Relaxed structures: ZrTiO4

One point defect at a time was put into strained ZrTiO4: O vacancy (next to 2 Ti and 1 Zr); Zr vacancy; Ti-on-Zr antisite. The perfect cell has 30 atoms. Its lattice was held, and the atoms relaxed.

ZrTiO4 (I-4m2), under +1.6% of biaxial strain in the (001) plane, relaxed in PBE (VASP):
{"group": "I-4m2", "cell": {"a": 3.982, "c": 10.059}, "sites": [["O", "4e", 0, 0, 0.2154], ["O", "4f", 0, 0.5, 0.0539], ["Ti", "2c", 0, 0.5, 0.25], ["Zr", "2a", 0, 0, 0]]}

A neutral O vacancy (next to 2 Ti and 1 Zr) in ZrTiO4 (I-4m2), under +1.6% of biaxial strain in the (001) plane, 30-atom cell, spin-polarized, relaxed in PBE (VASP):
29
Lattice="1.991 -5.9729 -5.0293 -1.991 5.9729 -5.0293 5.9729 1.991 5.0293" pbc="T T T"
Ti 1.748 -0.014 -7.483
O 1.991 -3.982 -5.572
O 1.944 -0.013 -5.523
Zr 1.973 -2.004 -5.034
Zr 1.997 1.988 -5.044
O 3.976 -1.983 -4.522
O 0 1.991 -4.507
O 3.988 1.983 -4.522
O 2.049 -2.031 -2.87
O 5.983 -2.003 -2.875
O 1.981 2.003 -2.875
O 5.915 2.031 -2.87
Ti 4.074 -2.038 -2.536
Ti 0 1.991 -2.538
Ti 3.889 2.038 -2.536
O 4.038 -4.031 -2.166
O 0.014 -0.028 -2.151
O 3.982 0 -2.167
O -0.014 4.01 -2.151
O 3.926 4.031 -2.166
O 3.998 -2.006 -0.556
O 3.966 2.006 -0.556
O 4.029 5.986 -0.494
Zr 3.982 0 -0.13
Zr 0.018 0.013 -0.005
Zr 3.976 3.985 -0.015
O 2.058 -0.007 0.613
O 5.906 0.007 0.613
Ti 6.216 0.014 2.576

A neutral Zr vacancy in ZrTiO4 (I-4m2), under +1.6% of biaxial strain in the (001) plane, 30-atom cell, spin-polarized, relaxed in PBE (VASP):
{"group": "I-4", "cell": {"a": 8.904, "c": 10.059}, "sites": [["O", "4e", 0, 0, 0.2457], ["O", "4f", 0, 0.5, 0.5544], ["O", "8g", 0.0941, 0.7045, 0.2216], ["O", "8g", 0.1002, 0.6979, 0.783], ["O", "8g", 0.1004, 0.2007, 0.0506], ["O", "8g", 0.1063, 0.2016, 0.4352], ["Ti", "2d", 0, 0.5, 0.75], ["Ti", "8g", 0.1142, 0.2114, 0.2575], ["Zr", "8g", 0.103, 0.7006, 0.0016]]}

A neutral Ti-on-Zr antisite in ZrTiO4 (I-4m2), under +1.6% of biaxial strain in the (001) plane, 30-atom cell, relaxed in PBE (VASP):
{"group": "I-4", "cell": {"a": 8.904, "c": 10.059}, "sites": [["O", "4e", 0, 0, 0.2032], ["O", "4f", 0, 0.5, 0.0543], ["O", "8g", 0.0946, 0.7015, 0.2817], ["O", "8g", 0.0978, 0.1972, 0.5587], ["O", "8g", 0.0988, 0.1908, 0.9551], ["O", "8g", 0.1131, 0.6967, 0.7115], ["Ti", "2a", 0, 0, 0], ["Ti", "2c", 0, 0.5, 0.25], ["Ti", "8g", 0.1101, 0.1921, 0.7548], ["Zr", "8g", 0.1045, 0.6997, 0.5032]]}
